Monoclinic Cu4SnPbSe6 from first principles

This crystal was derived from Cu2SnTe3 (Imm2) by replacing 50% of the Sn by Pb in an ordered pattern, then replacing Te by Se.

Method
The geometry is from r2SCAN (our DFT code, 500 eV cutoff) under symmetry constraints. Values from PBEsol (our DFT code) and the hybrid HSEsol+SOC (our DFT code) follow a separate relaxation.

Computing times, on virtual CPUs of a shared AMD EPYC server
Method | k-points | One run
r2SCAN (our DFT code) | 4×5×5 | 2.7 min on 1 CPU
PBEsol (our DFT code) | 4×5×5 | 1.8 min on 1 CPU
r2SCAN+rVV10 (VASP) | 4×5×5 | not given
HSE06 (our DFT code) | 4×5×5 | 2.3 min on 8 CPUs
HSEsol+SOC (our DFT code) | 4×5×5 | 9.7 min on 16 CPUs
One run is the wall time to compute the 12-atom cell from scratch, at fixed geometry with those k-points, plus any analysis of its bands, orbitals and charges, which differs between methods.

HSEsol+SOC tends to make a metal's bands too wide and its moments too large, so a GGA is often nearer to measurement. HSEsol is HSE06's screened hybrid on PBEsol in place of PBE. The density of states is a broadened average over interpolated bands, and can be 20% or more from the value at the Fermi level itself.

Structure
The crystal is monoclinic (Cm). Its primitive cell in fractional coordinates:
a, b, c = 6.995, 7.001, 7.07 Å; α, β, γ = 119.68°, 81.19°, 108.03°
Cu 0.0019 0.6721 0.3423
Cu 0.498 0.1698 0.3468
Cu 0.498 0.8231 0.6532
Cu 0.0019 0.3298 0.6577
Pb 0.0196 0.9852 0
Sn 0.5098 0.4914 0
Se 0.1182 0.4063 0
Se 0.5976 0.8831 0
Se 0.1422 0.6657 0.6223
Se 0.638 0.1878 0.6509
Se 0.1422 0.0435 0.3777
Se 0.638 0.5369 0.3491

Properties
Formation energy (eV/atom): r2SCAN gives −0.314, PBEsol gives −0.220
Volume per atom (Å³): r2SCAN gives 23.84, PBEsol gives 23.26, HSEsol+SOC gives 23.06
Bulk modulus (GPa): PBEsol gives 63
Density of states within 0.4 eV of E_F (states/eV per atom): r2SCAN gives 0.38, PBEsol gives 0.39
Shear modulus (GPa): PBEsol gives 19
Debye temperature from elasticity (K): PBEsol gives 204

It has no band gap in r2SCAN, and the states at the Fermi level are mainly Se p and Cu d. VdW-DF2 in the program VASP disagrees on the volume per atom, giving 27.31 Å³.

Stability
At 0 K, r2SCAN finds no imaginary vibration at the zone centre.